Orthorhombic VRe4 from first principles

This crystal was derived from VMo4 (Fmmm; itself made from Mo by substitution) by replacing Mo by Re.

The geometry is from PBE (VASP, 500 eV cutoff) under symmetry constraints. Single-point runs followed with r2SCAN+rVV10 (VASP). Values from the machine-learned potential PET-OMAD-S follow a separate relaxation.

Computing times, on virtual CPUs of a shared server
Method | k-points | One run
PBE (VASP) | 13×13×13 | 4.8 min on 2 CPUs
r2SCAN+rVV10 (VASP) | 13×13×13 | 6.5 min on 4 CPUs
PET-OMAD-S | n/a | under 1 s on 1 CPU
One run is the wall time to compute the 5-atom cell from scratch, at fixed geometry with those k-points, plus any analysis of its bands, orbitals and charges, which differs between methods.

A machine-learned potential finds that this structure, once disturbed, distorts and gains at least 120 meV per atom. The density of states is a broadened average over interpolated bands, and can be 20% or more from the value at the Fermi level itself.

Method | Formation energy (eV/atom) | Volume per atom (Å³) | Density of states at E_F (states/eV per atom) | Highest phonon at Γ (cm⁻¹)
PBE | 0.075 | 14.70 | 0.95 | n/a
PET-OMAD-S | 0.087 | 14.32 | n/a | 270
r2SCAN+rVV10 | n/a | n/a | 0.85 | n/a

It has no band gap in PBE, and the states at the Fermi level are mainly Re d.

At 0 K, local-orbital PBE in the program SIESTA finds it unstable, with imaginary vibration at the zone centre (down to 92i cm⁻¹). In PBE it is unstable against its elements.

The crystal is orthorhombic (Fmmm). Its primitive cell in extended XYZ format, in Å:
5
Lattice="1.5168 0 -2.2177 -1.5168 0 -2.2177 1.5168 10.9262 0" pbc="T T T"
V 0 0 0
Re 0 2.094 -2.218
Re 1.517 4.347 -2.218
Re 0 6.58 -2.218
Re 1.517 8.833 -2.218